Relaxed structures: Nb3Sn

Biaxial strain was applied to Nb3Sn in the (001) plane. Positive strain is tensile. The atoms and the rest of the lattice relaxed, so that the only stress is the imposed one.

Nb3Sn (Pm-3n), +0.5% biaxial strain in the (001) plane, relaxed in r2SCAN:
{"group": "P4_2/mmc", "cell": {"a": 5.331, "c": 5.256}, "sites": [["Nb", "2e", 0, 0, 0.25], ["Nb", "4k", 0.2562, 0.5, 0.5], ["Sn", "2c", 0, 0.5, 0]]}

Nb3Sn (Pm-3n), +0.5% biaxial strain in the (001) plane, relaxed in PBEsol:
{"group": "P4_2/mmc", "cell": {"a": 5.285, "c": 5.216}, "sites": [["Nb", "2e", 0, 0, 0.25], ["Nb", "4k", 0.2557, 0.5, 0.5], ["Sn", "2c", 0, 0.5, 0]]}

Nb3Sn (Pm-3n), +1.5% biaxial strain in the (001) plane, relaxed in r2SCAN:
{"group": "P4_2/mmc", "cell": {"a": 5.384, "c": 5.22}, "sites": [["Nb", "2e", 0, 0, 0.25], ["Nb", "4k", 0.258, 0.5, 0.5], ["Sn", "2c", 0, 0.5, 0]]}

Nb3Sn (Pm-3n), +1.5% biaxial strain in the (001) plane, relaxed in PBEsol:
{"group": "P4_2/mmc", "cell": {"a": 5.338, "c": 5.182}, "sites": [["Nb", "2e", 0, 0, 0.25], ["Nb", "4k", 0.2576, 0.5, 0.5], ["Sn", "2c", 0, 0.5, 0]]}

Nb3Sn (Pm-3n), +1.5% biaxial strain in the (001) plane, other dimensions held, relaxed in r2SCAN:
{"group": "P4_2/mmc", "cell": {"a": 5.384, "c": 5.305}, "sites": [["Nb", "2e", 0, 0, 0.25], ["Nb", "4k", 0.2564, 0.5, 0.5], ["Sn", "2c", 0, 0.5, 0]]}

Nb3Sn (Pm-3n), +1.5% biaxial strain in the (001) plane, other dimensions held, relaxed in PBEsol:
{"group": "P4_2/mmc", "cell": {"a": 5.338, "c": 5.259}, "sites": [["Nb", "2e", 0, 0, 0.25], ["Nb", "4k", 0.256, 0.5, 0.5], ["Sn", "2c", 0, 0.5, 0]]}
